Computed properties of Cs2Rb2I3Br (Cm)

This crystal was built from CsBr (P63/mmc) by making a 1 + 1 superlattice of Cs and Rb (0001) planes, then replacing 75% of the Br by I in an ordered pattern.

How was it computed?
The geometry is from r2SCAN (our DFT code, 500 eV cutoff) under symmetry constraints. Single-point runs followed with the hybrid HSE06 (VASP). Values from PBEsol (our DFT code) follow a separate relaxation.

Computing times, on virtual CPUs of a shared AMD EPYC server
Method | k-points | One run
r2SCAN (our DFT code) | 6×6×6 | 2.4 min on 2 CPUs
PBEsol (our DFT code) | 6×6×6 | 2.7 min on 1 CPU
HSE06 (VASP) | 3×3×3 | not given
DD-PBE0 (our DFT code) | 3×3×3 | 75 s on 2 CPUs
One run is the wall time to compute the 8-atom cell from scratch, at fixed geometry with those k-points, plus any analysis of its bands, orbitals and charges, which differs between methods. One run of DD-PBE0 (our DFT code) leaves out the run for its permittivity.

Spin-orbit coupling is left out of the properties listed below, though the crystal holds I. The formation energy's elemental references include the Br2 molecule and the I2 molecule.

Where are the atoms?
The crystal is monoclinic (Cm). Its primitive cell in extended XYZ format, in Å:
8
Lattice="-5.1083 0 0 0 8.8704 0.0075 2.5542 -4.4428 -9.202" pbc="T T T"
I -2.554 4.458 -9.071
I 0 -0.038 -9.128
I -2.554 4.431 -4.686
Br 0 -0.002 -4.7
Rb -2.554 -1.398 -6.797
Rb 0 2.864 -6.86
Cs 0 6.002 -2.329
Cs -2.554 1.386 -2.405

What does the calculation predict?
Method | Band gap (eV) | Formation energy (eV/atom) | Volume per atom (Å³) | Mean static permittivity
r2SCAN | 4.15 | −1.901 | 52.10 | 5.1
HSE06 | 4.57 | n/a | n/a | n/a
PBEsol | 3.56 | −1.704 | 49.49 | 5.5

In r2SCAN the gap is direct in this ordered cell; the valence edge is mainly I p; the conduction edge is mainly Cs s and Rb s. The hybrid DD-PBE0 in our DFT code disagrees on the band gap, giving 6.19 eV.

What is known of its stability?
At 0 K, r2SCAN finds no imaginary vibration at the zone centre. Its r2SCAN energy of mixing from CsRbBr2 and CsRbI2 in the P-6m2 structure is +6 meV/atom.